Relaxed structures: ZrHf7Si8

Hydrostatic pressure was applied to ZrHf7Si8. The atoms and the lattice relaxed at each pressure.

ZrHf7Si8 (Pmmm), at 4 GPa, relaxed in r2SCAN (VASP):
{"group": "Pmmm", "cell": {"a": 3.84, "b": 7.591, "c": 9.294}, "sites": [["Hf", "1b", 0.5, 0, 0], ["Hf", "1d", 0.5, 0, 0.5], ["Hf", "1h", 0.5, 0.5, 0.5], ["Hf", "2q", 0, 0, 0.2506], ["Hf", "2r", 0, 0.5, 0.251], ["Si", "2m", 0, 0.2481, 0], ["Si", "2n", 0, 0.2502, 0.5], ["Si", "4v", 0.5, 0.2493, 0.2517], ["Zr", "1f", 0.5, 0.5, 0]]}

ZrHf7Si8 (Pmmm), at 4 GPa, relaxed in PBEsol (VASP):
{"group": "Pmmm", "cell": {"a": 3.831, "b": 7.609, "c": 9.078}, "sites": [["Hf", "1b", 0.5, 0, 0], ["Hf", "1d", 0.5, 0, 0.5], ["Hf", "1h", 0.5, 0.5, 0.5], ["Hf", "2q", 0, 0, 0.2503], ["Hf", "2r", 0, 0.5, 0.2508], ["Si", "2m", 0, 0.2486, 0], ["Si", "2n", 0, 0.2502, 0.5], ["Si", "4v", 0.5, 0.2495, 0.2519], ["Zr", "1f", 0.5, 0.5, 0]]}

ZrHf7Si8 (Pmmm), at 8 GPa, relaxed in r2SCAN (VASP):
{"group": "Pmmm", "cell": {"a": 3.814, "b": 7.575, "c": 9.105}, "sites": [["Hf", "1b", 0.5, 0, 0], ["Hf", "1d", 0.5, 0, 0.5], ["Hf", "1h", 0.5, 0.5, 0.5], ["Hf", "2q", 0, 0, 0.2504], ["Hf", "2r", 0, 0.5, 0.2508], ["Si", "2m", 0, 0.2482, 0], ["Si", "2n", 0, 0.2502, 0.5], ["Si", "4v", 0.5, 0.2493, 0.2521], ["Zr", "1f", 0.5, 0.5, 0]]}

ZrHf7Si8 (Pmmm), at 8 GPa, relaxed in PBEsol (VASP):
{"group": "Pmmm", "cell": {"a": 3.813, "b": 7.6, "c": 8.873}, "sites": [["Hf", "1b", 0.5, 0, 0], ["Hf", "1d", 0.5, 0, 0.5], ["Hf", "1h", 0.5, 0.5, 0.5], ["Hf", "2q", 0, 0, 0.2503], ["Hf", "2r", 0, 0.5, 0.2508], ["Si", "2m", 0, 0.2487, 0], ["Si", "2n", 0, 0.2501, 0.5], ["Si", "4v", 0.5, 0.2495, 0.2515], ["Zr", "1f", 0.5, 0.5, 0]]}

ZrHf7Si8 (Pmmm), at 16 GPa, relaxed in r2SCAN (VASP):
{"group": "Pmmm", "cell": {"a": 3.794, "b": 7.568, "c": 8.69}, "sites": [["Hf", "1b", 0.5, 0, 0], ["Hf", "1d", 0.5, 0, 0.5], ["Hf", "1h", 0.5, 0.5, 0.5], ["Hf", "2q", 0, 0, 0.2503], ["Hf", "2r", 0, 0.5, 0.2506], ["Si", "2m", 0, 0.2484, 0], ["Si", "2n", 0, 0.2502, 0.5], ["Si", "4v", 0.5, 0.2493, 0.252], ["Zr", "1f", 0.5, 0.5, 0]]}

ZrHf7Si8 (Pmmm), at 16 GPa, relaxed in PBEsol (VASP):
{"group": "Pmmm", "cell": {"a": 3.796, "b": 7.548, "c": 8.56}, "sites": [["Hf", "1b", 0.5, 0, 0], ["Hf", "1d", 0.5, 0, 0.5], ["Hf", "1h", 0.5, 0.5, 0.5], ["Hf", "2q", 0, 0, 0.2502], ["Hf", "2r", 0, 0.5, 0.2507], ["Si", "2m", 0, 0.2488, 0], ["Si", "2n", 0, 0.2501, 0.5], ["Si", "4v", 0.5, 0.2495, 0.2516], ["Zr", "1f", 0.5, 0.5, 0]]}
